Relaxed structures: SrAl4O7

In SrAl4O7, one O atom in 28 (site 1 of 4) was replaced by H, As or Br. All runs used one cell of 48 atoms, in which the atoms and the lattice relaxed.

SrAl4O7 (C2/c), relaxed in r2SCAN:
{"group": "C2/c", "cell": {"a": 13.059, "b": 9.03, "c": 5.549, "beta": 106.18}, "sites": [["Al", "8f", 0.1215, 0.4402, 0.7654], ["Al", "8f", 0.1685, 0.0867, 0.7941], ["O", "4e", 0, 0.475, 0.25], ["O", "8f", 0.119, 0.0377, 0.0449], ["O", "8f", 0.1249, 0.259, 0.6704], ["O", "8f", 0.1903, 0.445, 0.0971], ["Sr", "4e", 0, 0.1894, 0.25]]}

SrAl4O7 (C2/c), relaxed in r2SCAN+D3(BJ):
{"group": "C2/c", "cell": {"a": 13.016, "b": 9.0, "c": 5.533, "beta": 106.14}, "sites": [["Al", "8f", 0.1215, 0.4404, 0.7651], ["Al", "8f", 0.1684, 0.087, 0.7939], ["O", "4e", 0, 0.4744, 0.25], ["O", "8f", 0.1188, 0.0385, 0.0455], ["O", "8f", 0.125, 0.2592, 0.6685], ["O", "8f", 0.1902, 0.4439, 0.0973], ["Sr", "4e", 0, 0.1896, 0.25]]}

SrAl4O7 (C2/c), relaxed in CAM-B3LYP:
{"group": "C2/c", "cell": {"a": 13.063, "b": 9.021, "c": 5.55, "beta": 106.1}, "sites": [["Al", "8f", 0.1216, 0.4398, 0.7668], ["Al", "8f", 0.1687, 0.0863, 0.7945], ["O", "4e", 0, 0.477, 0.25], ["O", "8f", 0.1196, 0.0368, 0.0448], ["O", "8f", 0.1252, 0.2587, 0.6739], ["O", "8f", 0.1905, 0.4468, 0.0971], ["Sr", "4e", 0, 0.1896, 0.25]]}

H substituting for O (site 1 of 4) in SrAl4O7 (C2/c), 1 in 28, relaxed in r2SCAN:
{"group": "C2", "cell": {"a": 14.672, "b": 9.106, "c": 11.092, "beta": 121.06}, "sites": [["Al", "4c", 0.1219, 0.563, 0.3615], ["Al", "4c", 0.1221, 0.4389, 0.6104], ["Al", "4c", 0.1228, 0.5622, 0.8619], ["Al", "4c", 0.129, 0.4344, 0.119], ["Al", "4c", 0.1675, 0.0888, 0.6471], ["Al", "4c", 0.1678, 0.9123, 0.8978], ["Al", "4c", 0.169, 0.9133, 0.3989], ["Al", "4c", 0.1698, 0.0857, 0.1489], ["H", "2a", 0, 0.5011, 0], ["O", "2b", 0, 0.5233, 0.5], ["O", "4c", 0.0017, 0.4799, 0.2393], ["O", "4c", 0.1182, 0.0348, 0.9732], ["O", "4c", 0.1188, 0.0367, 0.4727], ["O", "4c", 0.1195, 0.9642, 0.2235], ["O", "4c", 0.1196, 0.9643, 0.7233], ["O", "4c", 0.1232, 0.7407, 0.9151], ["O", "4c", 0.1233, 0.2603, 0.6629], ["O", "4c", 0.1245, 0.7417, 0.414], ["O", "4c", 0.1246, 0.257, 0.1644], ["O", "4c", 0.1892, 0.5547, 0.7641], ["O", "4c", 0.1896, 0.4453, 0.5129], ["O", "4c", 0.1898, 0.4453, 0.015], ["O", "4c", 0.1901, 0.5576, 0.2635], ["Sr", "2a", 0, 0.8227, 0], ["Sr", "2b", 0, 0.8104, 0.5], ["Sr", "4c", 0.0003, 0.1901, 0.2511]]}

H substituting for O (site 1 of 4) in SrAl4O7 (C2/c), 1 in 28, relaxed in PBEsol:
{"group": "C2", "cell": {"a": 14.634, "b": 9.108, "c": 11.074, "beta": 120.72}, "sites": [["Al", "4c", 0.1213, 0.5629, 0.3637], ["Al", "4c", 0.1213, 0.4388, 0.6124], ["Al", "4c", 0.1218, 0.5615, 0.8642], ["Al", "4c", 0.1279, 0.4351, 0.1221], ["Al", "4c", 0.1665, 0.0892, 0.6458], ["Al", "4c", 0.1679, 0.9113, 0.8968], ["Al", "4c", 0.1684, 0.9132, 0.3977], ["Al", "4c", 0.17, 0.0861, 0.1479], ["H", "2a", 0, 0.5052, 0], ["O", "2b", 0, 0.5259, 0.5], ["O", "4c", 0.0027, 0.477, 0.2379], ["O", "4c", 0.1174, 0.0386, 0.4703], ["O", "4c", 0.118, 0.0367, 0.9711], ["O", "4c", 0.1185, 0.9621, 0.7212], ["O", "4c", 0.1185, 0.9629, 0.2214], ["O", "4c", 0.1216, 0.7409, 0.9167], ["O", "4c", 0.1216, 0.2596, 0.6652], ["O", "4c", 0.123, 0.7423, 0.4154], ["O", "4c", 0.124, 0.2563, 0.1664], ["O", "4c", 0.1888, 0.5551, 0.7657], ["O", "4c", 0.1894, 0.4444, 0.0171], ["O", "4c", 0.1898, 0.4445, 0.5148], ["O", "4c", 0.1909, 0.5594, 0.2661], ["Sr", "2a", 0, 0.8255, 0], ["Sr", "2b", 0, 0.8123, 0.5], ["Sr", "4c", 0.0002, 0.1876, 0.2501]]}

H substituting for O (site 1 of 4) in SrAl4O7 (C2/c), 1 in 28, relaxed in r2SCAN+D3(BJ):
{"group": "C2", "cell": {"a": 14.632, "b": 9.072, "c": 11.062, "beta": 121.14}, "sites": [["Al", "4c", 0.1219, 0.5627, 0.3614], ["Al", "4c", 0.1222, 0.4391, 0.6105], ["Al", "4c", 0.1229, 0.5618, 0.8619], ["Al", "4c", 0.1287, 0.4349, 0.1185], ["Al", "4c", 0.1674, 0.0891, 0.6473], ["Al", "4c", 0.1676, 0.9119, 0.8977], ["Al", "4c", 0.1688, 0.9131, 0.3989], ["Al", "4c", 0.1694, 0.086, 0.1487], ["H", "2a", 0, 0.503, 0], ["O", "2b", 0, 0.524, 0.5], ["O", "4c", 0.0017, 0.479, 0.2391], ["O", "4c", 0.118, 0.0356, 0.9726], ["O", "4c", 0.1188, 0.0376, 0.4724], ["O", "4c", 0.1193, 0.9635, 0.2231], ["O", "4c", 0.1195, 0.9634, 0.7229], ["O", "4c", 0.123, 0.7402, 0.9159], ["O", "4c", 0.1234, 0.2606, 0.6641], ["O", "4c", 0.1242, 0.2574, 0.1647], ["O", "4c", 0.1243, 0.7414, 0.4147], ["O", "4c", 0.1893, 0.5559, 0.7638], ["O", "4c", 0.1895, 0.4441, 0.5126], ["O", "4c", 0.1898, 0.444, 0.0147], ["O", "4c", 0.1898, 0.559, 0.2629], ["Sr", "2a", 0, 0.8214, 0], ["Sr", "2b", 0, 0.81, 0.5], ["Sr", "4c", 0.0003, 0.1905, 0.251]]}

H substituting for O (site 1 of 4) in SrAl4O7 (C2/c), 1 in 28, relaxed in HSE06:
{"group": "C2", "cell": {"a": 14.688, "b": 9.097, "c": 11.085, "beta": 120.78}, "sites": [["Al", "4c", 0.1215, 0.4388, 0.611], ["Al", "4c", 0.1219, 0.5631, 0.3623], ["Al", "4c", 0.1222, 0.5618, 0.8627], ["Al", "4c", 0.1301, 0.4353, 0.1205], ["Al", "4c", 0.1669, 0.0886, 0.646], ["Al", "4c", 0.1677, 0.9123, 0.8976], ["Al", "4c", 0.1693, 0.9137, 0.3987], ["Al", "4c", 0.1706, 0.0855, 0.1491], ["H", "2a", 0, 0.5019, 0], ["O", "2b", 0, 0.523, 0.5], ["O", "4c", 0.0021, 0.4806, 0.2397], ["O", "4c", 0.1183, 0.0368, 0.4718], ["O", "4c", 0.1184, 0.0349, 0.9734], ["O", "4c", 0.1199, 0.9641, 0.7235], ["O", "4c", 0.1201, 0.9642, 0.2236], ["O", "4c", 0.1223, 0.2597, 0.6623], ["O", "4c", 0.1225, 0.7409, 0.9144], ["O", "4c", 0.1245, 0.7422, 0.4139], ["O", "4c", 0.1256, 0.2569, 0.1646], ["O", "4c", 0.189, 0.5535, 0.7649], ["O", "4c", 0.1898, 0.4464, 0.5142], ["O", "4c", 0.1906, 0.445, 0.0154], ["O", "4c", 0.1917, 0.5565, 0.2665], ["Sr", "2a", 0, 0.8237, 0], ["Sr", "2b", 0, 0.8112, 0.5], ["Sr", "4c", 0.0004, 0.1893, 0.2504]]}

As substituting for O (site 1 of 4) in SrAl4O7 (C2/c), 1 in 28, spin-polarized, relaxed in r2SCAN:
{"group": "C2", "cell": {"a": 14.959, "b": 9.167, "c": 11.015, "beta": 120.04}, "sites": [["Al", "4c", 0.1177, 0.4377, 0.611], ["Al", "4c", 0.1185, 0.5618, 0.8687], ["Al", "4c", 0.1247, 0.5632, 0.3643], ["Al", "4c", 0.1582, 0.423, 0.1428], ["Al", "4c", 0.1588, 0.0886, 0.635], ["Al", "4c", 0.1613, 0.9183, 0.894], ["Al", "4c", 0.1713, 0.9132, 0.3984], ["Al", "4c", 0.1806, 0.0799, 0.1553], ["As", "2a", 0, 0.5268, 0], ["O", "2b", 0, 0.5238, 0.5], ["O", "4c", 0.0031, 0.4826, 0.251], ["O", "4c", 0.113, 0.0362, 0.4614], ["O", "4c", 0.1146, 0.257, 0.6539], ["O", "4c", 0.1161, 0.0439, 0.9728], ["O", "4c", 0.1181, 0.9636, 0.719], ["O", "4c", 0.1224, 0.7457, 0.9087], ["O", "4c", 0.1248, 0.9607, 0.2231], ["O", "4c", 0.1279, 0.7424, 0.4154], ["O", "4c", 0.1581, 0.2502, 0.2006], ["O", "4c", 0.185, 0.5424, 0.769], ["O", "4c", 0.1901, 0.4478, 0.5183], ["O", "4c", 0.2026, 0.4463, 0.0202], ["O", "4c", 0.2059, 0.5491, 0.286], ["Sr", "2a", 0, 0.8432, 0], ["Sr", "2b", 0, 0.8073, 0.5], ["Sr", "4c", 0.007, 0.1957, 0.2495]]}

As substituting for O (site 1 of 4) in SrAl4O7 (C2/c), 1 in 28, spin-polarized, relaxed in PBEsol:
{"group": "C2", "cell": {"a": 14.924, "b": 9.175, "c": 10.993, "beta": 119.82}, "sites": [["Al", "4c", 0.1171, 0.4381, 0.6131], ["Al", "4c", 0.1179, 0.5617, 0.8713], ["Al", "4c", 0.124, 0.5633, 0.3659], ["Al", "4c", 0.1579, 0.4224, 0.1445], ["Al", "4c", 0.1583, 0.0893, 0.634], ["Al", "4c", 0.1605, 0.9181, 0.8928], ["Al", "4c", 0.1709, 0.9132, 0.3976], ["Al", "4c", 0.1799, 0.0799, 0.154], ["As", "2a", 0, 0.5288, 0], ["O", "2b", 0, 0.5267, 0.5], ["O", "4c", 0.003, 0.4799, 0.2506], ["O", "4c", 0.1119, 0.0381, 0.4593], ["O", "4c", 0.1133, 0.2568, 0.6555], ["O", "4c", 0.1145, 0.0454, 0.9705], ["O", "4c", 0.1175, 0.9615, 0.7168], ["O", "4c", 0.1209, 0.7464, 0.9101], ["O", "4c", 0.124, 0.9587, 0.2212], ["O", "4c", 0.1265, 0.7431, 0.4166], ["O", "4c", 0.1562, 0.2491, 0.2016], ["O", "4c", 0.1851, 0.5434, 0.7711], ["O", "4c", 0.1902, 0.4475, 0.52], ["O", "4c", 0.203, 0.4453, 0.0216], ["O", "4c", 0.2059, 0.5499, 0.2875], ["Sr", "2a", 0, 0.8435, 0], ["Sr", "2b", 0, 0.8089, 0.5], ["Sr", "4c", 0.0069, 0.1948, 0.2488]]}

As substituting for O (site 1 of 4) in SrAl4O7 (C2/c), 1 in 28, spin-polarized, relaxed in r2SCAN+D3(BJ):
{"group": "C2", "cell": {"a": 14.917, "b": 9.132, "c": 10.978, "beta": 120.08}, "sites": [["Al", "4c", 0.1177, 0.438, 0.6112], ["Al", "4c", 0.1184, 0.5615, 0.8692], ["Al", "4c", 0.1248, 0.5632, 0.3646], ["Al", "4c", 0.1585, 0.0892, 0.6347], ["Al", "4c", 0.1592, 0.4227, 0.1439], ["Al", "4c", 0.1609, 0.9183, 0.8941], ["Al", "4c", 0.1712, 0.9132, 0.3984], ["Al", "4c", 0.1806, 0.0801, 0.1554], ["As", "2a", 0, 0.5242, 0], ["O", "2b", 0, 0.5247, 0.5], ["O", "4c", 0.0031, 0.482, 0.2512], ["O", "4c", 0.1127, 0.0373, 0.4607], ["O", "4c", 0.1142, 0.2573, 0.6549], ["O", "4c", 0.1158, 0.0453, 0.9723], ["O", "4c", 0.1185, 0.9624, 0.7187], ["O", "4c", 0.1221, 0.7456, 0.9098], ["O", "4c", 0.1248, 0.9596, 0.2226], ["O", "4c", 0.1277, 0.7424, 0.4164], ["O", "4c", 0.1594, 0.2502, 0.2035], ["O", "4c", 0.1849, 0.5432, 0.7692], ["O", "4c", 0.1901, 0.4469, 0.5183], ["O", "4c", 0.2027, 0.4452, 0.02], ["O", "4c", 0.2059, 0.5507, 0.286], ["Sr", "2a", 0, 0.8416, 0], ["Sr", "2b", 0, 0.8071, 0.5], ["Sr", "4c", 0.007, 0.1968, 0.2487]]}

As substituting for O (site 1 of 4) in SrAl4O7 (C2/c), 1 in 28, spin-polarized, relaxed in CAM-B3LYP:
{"group": "C2", "cell": {"a": 14.981, "b": 9.167, "c": 11.04, "beta": 120.18}, "sites": [["Al", "4c", 0.1182, 0.437, 0.6099], ["Al", "4c", 0.1194, 0.5622, 0.8667], ["Al", "4c", 0.1245, 0.563, 0.3633], ["Al", "4c", 0.156, 0.424, 0.14], ["Al", "4c", 0.1597, 0.0875, 0.6356], ["Al", "4c", 0.1623, 0.9181, 0.894], ["Al", "4c", 0.1716, 0.9132, 0.3985], ["Al", "4c", 0.1802, 0.0798, 0.1549], ["As", "2a", 0, 0.5327, 0], ["O", "2b", 0, 0.5212, 0.5], ["O", "4c", 0.0027, 0.4843, 0.2503], ["O", "4c", 0.114, 0.0344, 0.4628], ["O", "4c", 0.1161, 0.2565, 0.6524], ["O", "4c", 0.1171, 0.0413, 0.9737], ["O", "4c", 0.1183, 0.9653, 0.7197], ["O", "4c", 0.1239, 0.7453, 0.9066], ["O", "4c", 0.1254, 0.9625, 0.2245], ["O", "4c", 0.1284, 0.7421, 0.4137], ["O", "4c", 0.1546, 0.2505, 0.1936], ["O", "4c", 0.1856, 0.5412, 0.768], ["O", "4c", 0.1901, 0.4489, 0.5177], ["O", "4c", 0.202, 0.4483, 0.0201], ["O", "4c", 0.2056, 0.5462, 0.2857], ["Sr", "2a", 0, 0.8467, 0], ["Sr", "2b", 0, 0.8071, 0.5], ["Sr", "4c", 0.0065, 0.1946, 0.251]]}

As substituting for O (site 1 of 4) in SrAl4O7 (C2/c), 1 in 28, spin-polarized, relaxed in HSE06:
{"group": "C2", "cell": {"a": 14.97, "b": 9.174, "c": 11.018, "beta": 120.04}, "sites": [["Al", "4c", 0.1178, 0.4372, 0.6111], ["Al", "4c", 0.1186, 0.5621, 0.8686], ["Al", "4c", 0.1244, 0.5634, 0.3641], ["Al", "4c", 0.1575, 0.4232, 0.1423], ["Al", "4c", 0.1592, 0.0882, 0.635], ["Al", "4c", 0.1618, 0.9181, 0.8938], ["Al", "4c", 0.1716, 0.9134, 0.3982], ["Al", "4c", 0.1806, 0.0796, 0.1547], ["As", "2a", 0, 0.5301, 0], ["O", "2b", 0, 0.5229, 0.5], ["O", "4c", 0.003, 0.483, 0.2502], ["O", "4c", 0.1134, 0.0362, 0.4613], ["O", "4c", 0.1151, 0.2565, 0.6536], ["O", "4c", 0.1164, 0.0429, 0.9725], ["O", "4c", 0.1186, 0.9634, 0.7188], ["O", "4c", 0.1229, 0.7458, 0.9081], ["O", "4c", 0.1253, 0.9609, 0.2232], ["O", "4c", 0.1279, 0.7427, 0.4148], ["O", "4c", 0.1561, 0.2498, 0.1972], ["O", "4c", 0.1851, 0.5419, 0.7691], ["O", "4c", 0.19, 0.4484, 0.5184], ["O", "4c", 0.2023, 0.447, 0.0204], ["O", "4c", 0.2057, 0.548, 0.2863], ["Sr", "2a", 0, 0.845, 0], ["Sr", "2b", 0, 0.8074, 0.5], ["Sr", "4c", 0.0068, 0.1953, 0.2498]]}

Br substituting for O (site 1 of 4) in SrAl4O7 (C2/c), 1 in 28, relaxed in r2SCAN:
{"group": "C2", "cell": {"a": 14.912, "b": 9.14, "c": 11.201, "beta": 121.24}, "sites": [["Al", "4c", 0.118, 0.5599, 0.8605], ["Al", "4c", 0.1186, 0.4365, 0.6119], ["Al", "4c", 0.1231, 0.5644, 0.3694], ["Al", "4c", 0.1606, 0.0939, 0.6299], ["Al", "4c", 0.1657, 0.9128, 0.9042], ["Al", "4c", 0.1665, 0.9154, 0.3938], ["Al", "4c", 0.1762, 0.0827, 0.1526], ["Al", "4c", 0.1902, 0.4257, 0.1663], ["Br", "2a", 0, 0.5116, 0], ["O", "2b", 0, 0.5255, 0.5], ["O", "4c", 0.0022, 0.48, 0.2602], ["O", "4c", 0.1058, 0.0355, 0.4573], ["O", "4c", 0.1131, 0.255, 0.6555], ["O", "4c", 0.1155, 0.0402, 0.9717], ["O", "4c", 0.1182, 0.7419, 0.9073], ["O", "4c", 0.1191, 0.9662, 0.2199], ["O", "4c", 0.124, 0.7455, 0.4155], ["O", "4c", 0.1514, 0.2568, 0.189], ["O", "4c", 0.1559, 0.9479, 0.7385], ["O", "4c", 0.1874, 0.5454, 0.7675], ["O", "4c", 0.1928, 0.4489, 0.5231], ["O", "4c", 0.1951, 0.4406, 0.0082], ["O", "4c", 0.2002, 0.5615, 0.2879], ["Sr", "2a", 0, 0.8329, 0], ["Sr", "2b", 0, 0.8013, 0.5], ["Sr", "4c", 0.0064, 0.2077, 0.2423]]}

Br substituting for O (site 1 of 4) in SrAl4O7 (C2/c), 1 in 28, relaxed in PBEsol:
{"group": "C2", "cell": {"a": 14.87, "b": 9.142, "c": 11.181, "beta": 121.01}, "sites": [["Al", "4c", 0.1174, 0.5598, 0.863], ["Al", "4c", 0.1176, 0.4372, 0.6146], ["Al", "4c", 0.1219, 0.5638, 0.3713], ["Al", "4c", 0.1601, 0.0946, 0.6285], ["Al", "4c", 0.1648, 0.913, 0.9026], ["Al", "4c", 0.1663, 0.9149, 0.3927], ["Al", "4c", 0.1755, 0.083, 0.151], ["Al", "4c", 0.1901, 0.4251, 0.1686], ["Br", "2a", 0, 0.5136, 0], ["O", "2b", 0, 0.5293, 0.5], ["O", "4c", 0.0016, 0.4766, 0.2604], ["O", "4c", 0.1046, 0.0371, 0.4549], ["O", "4c", 0.112, 0.2545, 0.6572], ["O", "4c", 0.114, 0.0424, 0.9691], ["O", "4c", 0.1167, 0.7426, 0.909], ["O", "4c", 0.1184, 0.964, 0.2177], ["O", "4c", 0.1225, 0.746, 0.4165], ["O", "4c", 0.1493, 0.2561, 0.19], ["O", "4c", 0.1554, 0.9457, 0.7359], ["O", "4c", 0.1876, 0.5468, 0.7699], ["O", "4c", 0.1927, 0.4479, 0.525], ["O", "4c", 0.1955, 0.4399, 0.0102], ["O", "4c", 0.2001, 0.5626, 0.2896], ["Sr", "2a", 0, 0.8338, 0], ["Sr", "2b", 0, 0.8036, 0.5], ["Sr", "4c", 0.0066, 0.2062, 0.2427]]}

Br substituting for O (site 1 of 4) in SrAl4O7 (C2/c), 1 in 28, relaxed in r2SCAN+D3(BJ):
{"group": "C2", "cell": {"a": 14.866, "b": 9.111, "c": 11.164, "beta": 121.3}, "sites": [["Al", "4c", 0.1181, 0.5596, 0.8608], ["Al", "4c", 0.1186, 0.4369, 0.6121], ["Al", "4c", 0.1231, 0.5644, 0.3696], ["Al", "4c", 0.1603, 0.0945, 0.6297], ["Al", "4c", 0.1653, 0.9127, 0.9039], ["Al", "4c", 0.1663, 0.9153, 0.3938], ["Al", "4c", 0.1758, 0.0829, 0.1524], ["Al", "4c", 0.1904, 0.4256, 0.1667], ["Br", "2a", 0, 0.5103, 0], ["O", "2b", 0, 0.5266, 0.5], ["O", "4c", 0.0022, 0.4795, 0.2603], ["O", "4c", 0.1052, 0.0361, 0.4566], ["O", "4c", 0.1128, 0.2554, 0.6561], ["O", "4c", 0.1151, 0.041, 0.9711], ["O", "4c", 0.1179, 0.7416, 0.9079], ["O", "4c", 0.1187, 0.9654, 0.2193], ["O", "4c", 0.124, 0.7454, 0.4165], ["O", "4c", 0.1515, 0.2568, 0.1904], ["O", "4c", 0.1554, 0.9474, 0.7377], ["O", "4c", 0.1875, 0.5463, 0.7677], ["O", "4c", 0.1929, 0.4482, 0.5231], ["O", "4c", 0.1952, 0.4393, 0.0081], ["O", "4c", 0.2002, 0.5626, 0.2877], ["Sr", "2a", 0, 0.8317, 0], ["Sr", "2b", 0, 0.802, 0.5], ["Sr", "4c", 0.0061, 0.2077, 0.2419]]}

Br substituting for O (site 1 of 4) in SrAl4O7 (C2/c), 1 in 28, relaxed in HSE06:
{"group": "C2", "cell": {"a": 14.916, "b": 9.141, "c": 11.202, "beta": 121.08}, "sites": [["Al", "4c", 0.1177, 0.5602, 0.8609], ["Al", "4c", 0.1185, 0.4361, 0.6124], ["Al", "4c", 0.1227, 0.5645, 0.3696], ["Al", "4c", 0.1613, 0.0934, 0.6303], ["Al", "4c", 0.1664, 0.9129, 0.9046], ["Al", "4c", 0.167, 0.9155, 0.3938], ["Al", "4c", 0.1767, 0.0825, 0.1525], ["Al", "4c", 0.19, 0.4255, 0.1664], ["Br", "2a", 0, 0.5137, 0], ["O", "2b", 0, 0.5246, 0.5], ["O", "4c", 0.0022, 0.4802, 0.2599], ["O", "4c", 0.1069, 0.0358, 0.4579], ["O", "4c", 0.1137, 0.2544, 0.6556], ["O", "4c", 0.116, 0.0399, 0.972], ["O", "4c", 0.1184, 0.7424, 0.9071], ["O", "4c", 0.1198, 0.9661, 0.2202], ["O", "4c", 0.1238, 0.7459, 0.4149], ["O", "4c", 0.1508, 0.2564, 0.1876], ["O", "4c", 0.1569, 0.9477, 0.7391], ["O", "4c", 0.1872, 0.5448, 0.7679], ["O", "4c", 0.1926, 0.4494, 0.5233], ["O", "4c", 0.1949, 0.4416, 0.0086], ["O", "4c", 0.1999, 0.5605, 0.2882], ["Sr", "2a", 0, 0.8346, 0], ["Sr", "2b", 0, 0.8007, 0.5], ["Sr", "4c", 0.0069, 0.2076, 0.2428]]}
